Relaxed structures: NaAg2TlSe2

In NaAg2TlSe2, every Na atom was replaced by Li, K, Rb or Cs. Each began in the structure of NaAg2TlSe2, and the atoms and the lattice relaxed within its symmetry.

NaAg2TlSe2 (P-3m1), relaxed in PBEsol (VASP):
{"group": "P-3m1", "cell": {"a": 4.453, "c": 8.183}, "sites": [["Ag", "2d", "1/3", "2/3", 0.2497], ["Na", "1a", 0, 0, 0], ["Se", "2d", "1/3", "2/3", 0.7768], ["Tl", "1b", 0, 0, 0.5]]}

NaAg2TlSe2 (P-3m1), relaxed in LDA (GPAW):
{"group": "P-3m1", "cell": {"a": 4.398, "c": 7.943}, "sites": [["Ag", "2d", "1/3", "2/3", 0.2534], ["Na", "1a", 0, 0, 0], ["Se", "2d", "1/3", "2/3", 0.7809], ["Tl", "1b", 0, 0, 0.5]]}

NaAg2TlSe2 (P-3m1), relaxed in GAM (VASP):
{"group": "P-3m1", "cell": {"a": 4.674, "c": 8.945}, "sites": [["Ag", "2d", "1/3", "2/3", 0.2327], ["Na", "1a", 0, 0, 0], ["Se", "2d", "1/3", "2/3", 0.7766], ["Tl", "1b", 0, 0, 0.5]]}

NaAg2TlSe2 (P-3m1), relaxed in r2SCAN (VASP):
{"group": "P-3m1", "cell": {"a": 4.509, "c": 8.287}, "sites": [["Ag", "2d", "1/3", "2/3", 0.2424], ["Na", "1a", 0, 0, 0], ["Se", "2d", "1/3", "2/3", 0.7803], ["Tl", "1b", 0, 0, 0.5]]}

NaAg2TlSe2 (P-3m1), relaxed in TPSSh (VASP):
{"group": "P-3m1", "cell": {"a": 4.534, "c": 8.208}, "sites": [["Ag", "2d", "1/3", "2/3", 0.2455], ["Na", "1a", 0, 0, 0], ["Se", "2d", "1/3", "2/3", 0.7765], ["Tl", "1b", 0, 0, 0.5]]}

LiAg2TlSe2 (P-3m1), unstable to distortion according to a learned potential, relaxed in LDA (GPAW):
{"group": "P-3m1", "cell": {"a": 4.408, "c": 7.458}, "sites": [["Ag", "2d", "1/3", "2/3", 0.1686], ["Li", "1a", 0, 0, 0], ["Se", "2d", "1/3", "2/3", 0.7756], ["Tl", "1b", 0, 0, 0.5]]}

LiAg2TlSe2 (P-3m1), unstable to distortion according to a learned potential, relaxed in GAM (VASP):
{"group": "P-3m1", "cell": {"a": 4.665, "c": 8.453}, "sites": [["Ag", "2d", "1/3", "2/3", 0.189], ["Li", "1a", 0, 0, 0], ["Se", "2d", "1/3", "2/3", 0.7853], ["Tl", "1b", 0, 0, 0.5]]}

LiAg2TlSe2 (P-3m1), unstable to distortion according to a learned potential, relaxed in r2SCAN (VASP):
{"group": "P-3m1", "cell": {"a": 4.517, "c": 7.791}, "sites": [["Ag", "2d", "1/3", "2/3", 0.1832], ["Li", "1a", 0, 0, 0], ["Se", "2d", "1/3", "2/3", 0.7857], ["Tl", "1b", 0, 0, 0.5]]}

LiAg2TlSe2 (P-3m1), unstable to distortion according to a learned potential, relaxed in TPSSh (VASP):
{"group": "P-3m1", "cell": {"a": 4.518, "c": 7.744}, "sites": [["Ag", "2d", "1/3", "2/3", 0.1689], ["Li", "1a", 0, 0, 0], ["Se", "2d", "1/3", "2/3", 0.7795], ["Tl", "1b", 0, 0, 0.5]]}

LiAg2TlSe2 (P-3m1), unstable to distortion according to a learned potential, relaxed in HSE06 (VASP):
{"group": "P-3m1", "cell": {"a": 4.515, "c": 7.908}, "sites": [["Ag", "2d", "1/3", "2/3", 0.1658], ["Li", "1a", 0, 0, 0], ["Se", "2d", "1/3", "2/3", 0.7822], ["Tl", "1b", 0, 0, 0.5]]}

KAg2TlSe2 (P-3m1), relaxed in LDA (GPAW):
{"group": "P-3m1", "cell": {"a": 4.4, "c": 8.684}, "sites": [["Ag", "2d", "1/3", "2/3", 0.2838], ["K", "1a", 0, 0, 0], ["Se", "2d", "1/3", "2/3", 0.7568], ["Tl", "1b", 0, 0, 0.5]]}

KAg2TlSe2 (P-3m1), relaxed in GAM (VASP):
{"group": "P-3m1", "cell": {"a": 4.699, "c": 9.592}, "sites": [["Ag", "2d", "1/3", "2/3", 0.2625], ["K", "1a", 0, 0, 0], ["Se", "2d", "1/3", "2/3", 0.7574], ["Tl", "1b", 0, 0, 0.5]]}

KAg2TlSe2 (P-3m1), relaxed in r2SCAN (VASP):
{"group": "P-3m1", "cell": {"a": 4.525, "c": 9.047}, "sites": [["Ag", "2d", "1/3", "2/3", 0.2756], ["K", "1a", 0, 0, 0], ["Se", "2d", "1/3", "2/3", 0.7553], ["Tl", "1b", 0, 0, 0.5]]}

KAg2TlSe2 (P-3m1), relaxed in TPSSh (VASP):
{"group": "P-3m1", "cell": {"a": 4.548, "c": 9.037}, "sites": [["Ag", "2d", "1/3", "2/3", 0.2818], ["K", "1a", 0, 0, 0], ["Se", "2d", "1/3", "2/3", 0.7503], ["Tl", "1b", 0, 0, 0.5]]}

KAg2TlSe2 (P-3m1), relaxed in HSE06 (VASP):
{"group": "P-3m1", "cell": {"a": 4.539, "c": 9.228}, "sites": [["Ag", "2d", "1/3", "2/3", 0.2692], ["K", "1a", 0, 0, 0], ["Se", "2d", "1/3", "2/3", 0.7523], ["Tl", "1b", 0, 0, 0.5]]}

RbAg2TlSe2 (P-3m1), relaxed in LDA (GPAW):
{"group": "P-3m1", "cell": {"a": 4.413, "c": 9.011}, "sites": [["Ag", "2d", "1/3", "2/3", 0.2938], ["Rb", "1a", 0, 0, 0], ["Se", "2d", "1/3", "2/3", 0.7456], ["Tl", "1b", 0, 0, 0.5]]}

RbAg2TlSe2 (P-3m1), relaxed in GAM (VASP):
{"group": "P-3m1", "cell": {"a": 4.717, "c": 9.884}, "sites": [["Ag", "2d", "1/3", "2/3", 0.2719], ["Rb", "1a", 0, 0, 0], ["Se", "2d", "1/3", "2/3", 0.7483], ["Tl", "1b", 0, 0, 0.5]]}

RbAg2TlSe2 (P-3m1), relaxed in r2SCAN (VASP):
{"group": "P-3m1", "cell": {"a": 4.541, "c": 9.375}, "sites": [["Ag", "2d", "1/3", "2/3", 0.2855], ["Rb", "1a", 0, 0, 0], ["Se", "2d", "1/3", "2/3", 0.7444], ["Tl", "1b", 0, 0, 0.5]]}

RbAg2TlSe2 (P-3m1), relaxed in TPSSh (VASP):
{"group": "P-3m1", "cell": {"a": 4.563, "c": 9.331}, "sites": [["Ag", "2d", "1/3", "2/3", 0.2914], ["Rb", "1a", 0, 0, 0], ["Se", "2d", "1/3", "2/3", 0.7404], ["Tl", "1b", 0, 0, 0.5]]}

RbAg2TlSe2 (P-3m1), relaxed in HSE06 (VASP):
{"group": "P-3m1", "cell": {"a": 4.554, "c": 9.523}, "sites": [["Ag", "2d", "1/3", "2/3", 0.2792], ["Rb", "1a", 0, 0, 0], ["Se", "2d", "1/3", "2/3", 0.743], ["Tl", "1b", 0, 0, 0.5]]}

CsAg2TlSe2 (P-3m1), relaxed in LDA (GPAW):
{"group": "P-3m1", "cell": {"a": 4.426, "c": 9.374}, "sites": [["Ag", "2d", "1/3", "2/3", 0.3036], ["Cs", "1a", 0, 0, 0], ["Se", "2d", "1/3", "2/3", 0.7341], ["Tl", "1b", 0, 0, 0.5]]}

CsAg2TlSe2 (P-3m1), relaxed in GAM (VASP):
{"group": "P-3m1", "cell": {"a": 4.745, "c": 10.279}, "sites": [["Ag", "2d", "1/3", "2/3", 0.2822], ["Cs", "1a", 0, 0, 0], ["Se", "2d", "1/3", "2/3", 0.7373], ["Tl", "1b", 0, 0, 0.5]]}

CsAg2TlSe2 (P-3m1), relaxed in r2SCAN (VASP):
{"group": "P-3m1", "cell": {"a": 4.556, "c": 9.772}, "sites": [["Ag", "2d", "1/3", "2/3", 0.2957], ["Cs", "1a", 0, 0, 0], ["Se", "2d", "1/3", "2/3", 0.7325], ["Tl", "1b", 0, 0, 0.5]]}

CsAg2TlSe2 (P-3m1), relaxed in TPSSh (VASP):
{"group": "P-3m1", "cell": {"a": 4.58, "c": 9.66}, "sites": [["Ag", "2d", "1/3", "2/3", 0.3002], ["Cs", "1a", 0, 0, 0], ["Se", "2d", "1/3", "2/3", 0.7296], ["Tl", "1b", 0, 0, 0.5]]}

CsAg2TlSe2 (P-3m1), relaxed in HSE06 (VASP):
{"group": "P-3m1", "cell": {"a": 4.572, "c": 9.914}, "sites": [["Ag", "2d", "1/3", "2/3", 0.2887], ["Cs", "1a", 0, 0, 0], ["Se", "2d", "1/3", "2/3", 0.7326], ["Tl", "1b", 0, 0, 0.5]]}
